Relaxed structures: Y4SiSeS2

The amount of N in Y4SiSeS2 was varied, by putting it in place of one S atom (site 1 of 2) in cells of 32 and 16 atoms. In each cell the atoms and the lattice relaxed.

Y4SiSeS2 (P2/m), relaxed in HSE03:
{"group": "P2/m", "cell": {"a": 6.903, "b": 4.005, "c": 6.98, "beta": 109.43}, "sites": [["S", "1e", 0.5, 0.5, 0], ["S", "1g", 0.5, 0, 0.5], ["Se", "1f", 0, 0.5, 0.5], ["Si", "1a", 0, 0, 0], ["Y", "2m", 0.2562, 0, 0.764], ["Y", "2n", 0.2494, 0.5, 0.2415]]}

Y4SiSeS2 (P2/m), relaxed in HSE06:
{"group": "P2/m", "cell": {"a": 6.899, "b": 4.003, "c": 6.978, "beta": 109.43}, "sites": [["S", "1e", 0.5, 0.5, 0], ["S", "1g", 0.5, 0, 0.5], ["Se", "1f", 0, 0.5, 0.5], ["Si", "1a", 0, 0, 0], ["Y", "2m", 0.2562, 0, 0.7641], ["Y", "2n", 0.2492, 0.5, 0.2412]]}

N substituting for S (site 1 of 2) in Y4SiSeS2 (P2/m), 12.5% N, relaxed in r2SCAN:
{"group": "C2/m", "cell": {"a": 13.757, "b": 15.923, "c": 8.007, "beta": 124.75}, "sites": [["N", "2b", 0, 0.5, 0], ["S", "2a", 0, 0, 0], ["S", "4g", 0, 0.2507, 0], ["S", "8j", 0.2494, 0.1248, 0.4997], ["Se", "2c", 0, 0, 0.5], ["Se", "2d", 0, 0.5, 0.5], ["Se", "4h", 0, 0.2564, 0.5], ["Si", "8j", 0.2494, 0.3752, 0.0006], ["Y", "4i", 0.2287, 0.5, 0.2261], ["Y", "4i", 0.2475, 0, 0.2428], ["Y", "8j", 0.0026, 0.3862, 0.7818], ["Y", "8j", 0.0049, 0.1257, 0.7601], ["Y", "8j", 0.2474, 0.2504, 0.2431]]}

N substituting for S (site 1 of 2) in Y4SiSeS2 (P2/m), 12.5% N, relaxed in PBEsol:
{"group": "C2/m", "cell": {"a": 13.589, "b": 15.704, "c": 7.9, "beta": 124.81}, "sites": [["N", "2b", 0, 0.5, 0], ["S", "2a", 0, 0, 0], ["S", "4g", 0, 0.251, 0], ["S", "8j", 0.2494, 0.1247, 0.4999], ["Se", "2c", 0, 0, 0.5], ["Se", "2d", 0, 0.5, 0.5], ["Se", "4h", 0, 0.2572, 0.5], ["Si", "8j", 0.2496, 0.3751, 0.0004], ["Y", "4i", 0.2294, 0.5, 0.2289], ["Y", "4i", 0.2472, 0, 0.246], ["Y", "8j", 0.0011, 0.386, 0.7801], ["Y", "8j", 0.003, 0.1259, 0.7585], ["Y", "8j", 0.2472, 0.2505, 0.246]]}

N substituting for S (site 1 of 2) in Y4SiSeS2 (P2/m), 12.5% N, relaxed in HSE03:
{"group": "C2/m", "cell": {"a": 13.718, "b": 15.88, "c": 7.981, "beta": 124.76}, "sites": [["N", "2b", 0, 0.5, 0], ["S", "2a", 0, 0, 0], ["S", "4g", 0, 0.2508, 0], ["S", "8j", 0.2493, 0.1248, 0.4997], ["Se", "2c", 0, 0, 0.5], ["Se", "2d", 0, 0.5, 0.5], ["Se", "4h", 0, 0.2566, 0.5], ["Si", "8j", 0.2494, 0.3752, 0.0005], ["Y", "4i", 0.2286, 0.5, 0.2262], ["Y", "4i", 0.2475, 0, 0.2433], ["Y", "8j", 0.0023, 0.3863, 0.7816], ["Y", "8j", 0.0047, 0.1258, 0.7598], ["Y", "8j", 0.2473, 0.2504, 0.2433]]}

N substituting for S (site 1 of 2) in Y4SiSeS2 (P2/m), 12.5% N, relaxed in HSE06:
{"group": "C2/m", "cell": {"a": 13.71, "b": 15.876, "c": 7.977, "beta": 124.75}, "sites": [["N", "2b", 0, 0.5, 0], ["S", "2a", 0, 0, 0], ["S", "4g", 0, 0.2507, 0], ["S", "8j", 0.2492, 0.1248, 0.4996], ["Se", "2c", 0, 0, 0.5], ["Se", "2d", 0, 0.5, 0.5], ["Se", "4h", 0, 0.2566, 0.5], ["Si", "8j", 0.2494, 0.3752, 0.0005], ["Y", "4i", 0.2286, 0.5, 0.226], ["Y", "4i", 0.2476, 0, 0.2432], ["Y", "8j", 0.0023, 0.3863, 0.7816], ["Y", "8j", 0.0048, 0.1257, 0.7599], ["Y", "8j", 0.2473, 0.2505, 0.2431]]}

N substituting for S (site 1 of 2) in Y4SiSeS2 (P2/m), 25% N, relaxed in r2SCAN:
16
Lattice="6.8237 3.9521 0.0035 6.8237 -3.9521 0.0035 -4.5238 0 -6.5463" pbc="T T T"
Y 6.759 -0.139 -5.089
Y -0.064 0.139 -5.092
Y 3.561 -1.976 -5.029
Y 3.451 1.976 -4.954
Se 1.15 -1.976 -3.271
S -2.262 0 -3.273
S 4.562 0 -3.27
Se 1.15 1.976 -3.271
Y 5.673 -1.976 -1.585
Y 2.364 0.139 -1.451
Y 5.562 1.976 -1.51
Y 9.188 -0.139 -1.447
S 3.412 -1.976 0.002
Si 0 0 0
Si 6.824 0 0.003
N 3.412 1.976 0.002

N substituting for S (site 1 of 2) in Y4SiSeS2 (P2/m), 25% N, relaxed in PBEsol:
16
Lattice="6.7496 3.8973 0.0078 6.7496 -3.8973 0.0078 -4.4789 0 -6.4574" pbc="T T T"
Y 6.669 -0.136 -5.004
Y -0.081 0.136 -5.011
Y 3.531 -1.949 -4.941
Y 3.422 1.949 -4.863
Se 1.135 -1.949 -3.225
S -2.239 0 -3.229
S 4.51 0 -3.221
Se 1.135 1.949 -3.225
Y 5.598 -1.949 -1.579
Y 5.489 1.949 -1.501
Y 9.101 -0.136 -1.43
Y 2.351 0.136 -1.438
S 3.375 -1.949 0.004
Si 0 0 0
Si 6.75 0 0.008
N 3.375 1.949 0.004

N substituting for S (site 1 of 2) in Y4SiSeS2 (P2/m), 25% N, relaxed in HSE03:
16
Lattice="6.8069 3.9418 0.0039 6.8069 -3.9418 0.0039 -4.5131 0 -6.5244" pbc="T T T"
Y 6.741 -0.14 -5.07
Y -0.066 0.14 -5.074
Y 3.555 -1.971 -5.013
Y 3.443 1.971 -4.935
Se 1.147 -1.971 -3.26
S -2.257 0 -3.262
S 4.55 0 -3.258
Se 1.147 1.971 -3.26
Y 5.658 -1.971 -1.582
Y 5.546 1.971 -1.504
Y 9.167 -0.14 -1.442
Y 2.36 0.14 -1.446
S 3.403 -1.971 0.002
Si 0 0 0
Si 6.807 0 0.004
N 3.403 1.971 0.002

N substituting for S (site 1 of 2) in Y4SiSeS2 (P2/m), 25% N, relaxed in HSE06:
16
Lattice="6.8026 3.9409 0.0035 6.8026 -3.9409 0.0035 -4.5099 0 -6.5223" pbc="T T T"
Y 6.738 -0.139 -5.069
Y -0.065 0.139 -5.073
Y 3.552 -1.97 -5.013
Y 3.44 1.97 -4.935
Se 1.146 -1.97 -3.259
S -2.255 0 -3.261
S 4.548 0 -3.258
Se 1.146 1.97 -3.259
Y 5.655 -1.97 -1.58
Y 5.543 1.97 -1.502
Y 9.16 -0.139 -1.443
Y 2.358 0.139 -1.446
S 3.401 -1.97 0.002
Si 0 0 0
Si 6.803 0 0.003
N 3.401 1.97 0.002
